Relaxed structures: AsSbI6

Sheets with different numbers of (0001) layers were taken from layered AsSbI6, stacked as in the bulk. Each sheet stands free in vacuum, and its atoms and in-plane lattice relaxed.

A sheet of AsSbI6 (R3), 1 layer, relaxed in PBE+D3(BJ) (VASP):
8
Lattice="7.2642 0 0 -3.6321 6.291 0 0 0 16.4325" pbc="T T F"
I 2.477 0.104 6.495
I 5.936 2.093 6.495
I 2.484 4.094 6.495
As 3.632 2.097 8.221
Sb 0 4.194 8.221
I 4.788 0.104 9.947
I 1.328 2.093 9.947
I 4.78 4.094 9.947

A sheet of AsSbI6 (R3), 2 layers, relaxed in PBE+D3(BJ) (VASP):
16
Lattice="7.2547 0 0 -3.6273 6.2827 0 0 0 23.1549" pbc="T T F"
I 2.482 0.089 6.478
I 5.936 2.105 6.478
I 2.464 4.088 6.478
As 3.627 2.094 8.224
Sb 0 4.188 8.201
I 4.817 0.121 9.92
I 1.323 2.05 9.92
I 4.741 4.112 9.92
I -1.154 2.189 13.236
I 2.309 4.189 13.236
I -1.155 6.187 13.236
Sb 0 0 14.95
As 0 4.188 14.984
I 1.171 2.206 16.683
I -2.302 4.166 16.683
I 1.131 6.194 16.683
